Relaxed structures: AgTlI2

Hydrostatic pressure was applied to AgTlI2. The atoms and the lattice relaxed at each pressure.

AgTlI2 (I4/mcm), relaxed in HSE06 (our DFT code):
{"group": "I4/mcm", "cell": {"a": 8.486, "c": 7.818}, "sites": [["Ag", "4b", 0, 0.5, 0.25], ["I", "8h", 0.1776, 0.3224, 0.5], ["Tl", "4a", 0, 0, 0.25]]}

AgTlI2 (I4/mcm), relaxed in optPBE-vdW (VASP):
{"group": "I4/mcm", "cell": {"a": 8.486, "c": 7.903}, "sites": [["Ag", "4b", 0, 0.5, 0.25], ["I", "8h", 0.1798, 0.3202, 0.5], ["Tl", "4a", 0, 0, 0.25]]}

AgTlI2 (I4/mcm), at 1 GPa, relaxed in HSE06 (our DFT code):
{"group": "I4/mcm", "cell": {"a": 8.331, "c": 7.706}, "sites": [["Ag", "4b", 0, 0.5, 0.25], ["I", "8h", 0.1809, 0.3191, 0.5], ["Tl", "4a", 0, 0, 0.25]]}

AgTlI2 (I4/mcm), at 1 GPa, relaxed in PBEsol (our DFT code):
{"group": "I4/mcm", "cell": {"a": 8.094, "c": 7.49}, "sites": [["Ag", "4b", 0, 0.5, 0.25], ["I", "8h", 0.1835, 0.3165, 0.5], ["Tl", "4a", 0, 0, 0.25]]}

AgTlI2 (I4/mcm), at 1 GPa, relaxed in r2SCAN (our DFT code):
{"group": "I4/mcm", "cell": {"a": 8.287, "c": 7.679}, "sites": [["Ag", "4b", 0, 0.5, 0.25], ["I", "8h", 0.182, 0.318, 0.5], ["Tl", "4a", 0, 0, 0.25]]}

AgTlI2 (I4/mcm), at 1 GPa, relaxed in optPBE-vdW (VASP):
{"group": "I4/mcm", "cell": {"a": 8.343, "c": 7.799}, "sites": [["Ag", "4b", 0, 0.5, 0.25], ["I", "8h", 0.1827, 0.3173, 0.5], ["Tl", "4a", 0, 0, 0.25]]}

AgTlI2 (I4/mcm), at 2 GPa, relaxed in HSE06 (our DFT code):
{"group": "I4/mcm", "cell": {"a": 8.212, "c": 7.617}, "sites": [["Ag", "4b", 0, 0.5, 0.25], ["I", "8h", 0.1835, 0.3165, 0.5], ["Tl", "4a", 0, 0, 0.25]]}

AgTlI2 (I4/mcm), at 2 GPa, relaxed in PBEsol (our DFT code):
{"group": "I4/mcm", "cell": {"a": 8.005, "c": 7.42}, "sites": [["Ag", "4b", 0, 0.5, 0.25], ["I", "8h", 0.1856, 0.3144, 0.5], ["Tl", "4a", 0, 0, 0.25]]}

AgTlI2 (I4/mcm), at 2 GPa, relaxed in r2SCAN (our DFT code):
{"group": "I4/mcm", "cell": {"a": 8.183, "c": 7.603}, "sites": [["Ag", "4b", 0, 0.5, 0.25], ["I", "8h", 0.1841, 0.3159, 0.5], ["Tl", "4a", 0, 0, 0.25]]}

AgTlI2 (I4/mcm), at 2 GPa, relaxed in optPBE-vdW (VASP):
{"group": "I4/mcm", "cell": {"a": 8.229, "c": 7.714}, "sites": [["Ag", "4b", 0, 0.5, 0.25], ["I", "8h", 0.185, 0.315, 0.5], ["Tl", "4a", 0, 0, 0.25]]}

AgTlI2 (I4/mcm), at 3 GPa, relaxed in HSE06 (our DFT code):
{"group": "I4/mcm", "cell": {"a": 8.115, "c": 7.543}, "sites": [["Ag", "4b", 0, 0.5, 0.25], ["I", "8h", 0.1855, 0.3145, 0.5], ["Tl", "4a", 0, 0, 0.25]]}

AgTlI2 (I4/mcm), at 3 GPa, relaxed in PBEsol (our DFT code):
{"group": "I4/mcm", "cell": {"a": 7.929, "c": 7.36}, "sites": [["Ag", "4b", 0, 0.5, 0.25], ["I", "8h", 0.1874, 0.3126, 0.5], ["Tl", "4a", 0, 0, 0.25]]}

AgTlI2 (I4/mcm), at 3 GPa, relaxed in r2SCAN (our DFT code):
{"group": "I4/mcm", "cell": {"a": 8.096, "c": 7.538}, "sites": [["Ag", "4b", 0, 0.5, 0.25], ["I", "8h", 0.1859, 0.3141, 0.5], ["Tl", "4a", 0, 0, 0.25]]}

AgTlI2 (I4/mcm), at 3 GPa, relaxed in optPBE-vdW (VASP):
{"group": "I4/mcm", "cell": {"a": 8.135, "c": 7.641}, "sites": [["Ag", "4b", 0, 0.5, 0.25], ["I", "8h", 0.1869, 0.3131, 0.5], ["Tl", "4a", 0, 0, 0.25]]}

AgTlI2 (I4/mcm), at 4 GPa, relaxed in HSE06 (our DFT code):
{"group": "I4/mcm", "cell": {"a": 8.033, "c": 7.479}, "sites": [["Ag", "4b", 0, 0.5, 0.25], ["I", "8h", 0.1873, 0.3127, 0.5], ["Tl", "4a", 0, 0, 0.25]]}

AgTlI2 (I4/mcm), at 4 GPa, relaxed in PBEsol (our DFT code):
{"group": "I4/mcm", "cell": {"a": 7.863, "c": 7.307}, "sites": [["Ag", "4b", 0, 0.5, 0.25], ["I", "8h", 0.1889, 0.3111, 0.5], ["Tl", "4a", 0, 0, 0.25]]}

AgTlI2 (I4/mcm), at 4 GPa, relaxed in r2SCAN (our DFT code):
{"group": "I4/mcm", "cell": {"a": 8.021, "c": 7.481}, "sites": [["Ag", "4b", 0, 0.5, 0.25], ["I", "8h", 0.1874, 0.3126, 0.5], ["Tl", "4a", 0, 0, 0.25]]}

AgTlI2 (I4/mcm), at 4 GPa, relaxed in optPBE-vdW (VASP):
{"group": "I4/mcm", "cell": {"a": 8.056, "c": 7.578}, "sites": [["Ag", "4b", 0, 0.5, 0.25], ["I", "8h", 0.1885, 0.3115, 0.5], ["Tl", "4a", 0, 0, 0.25]]}
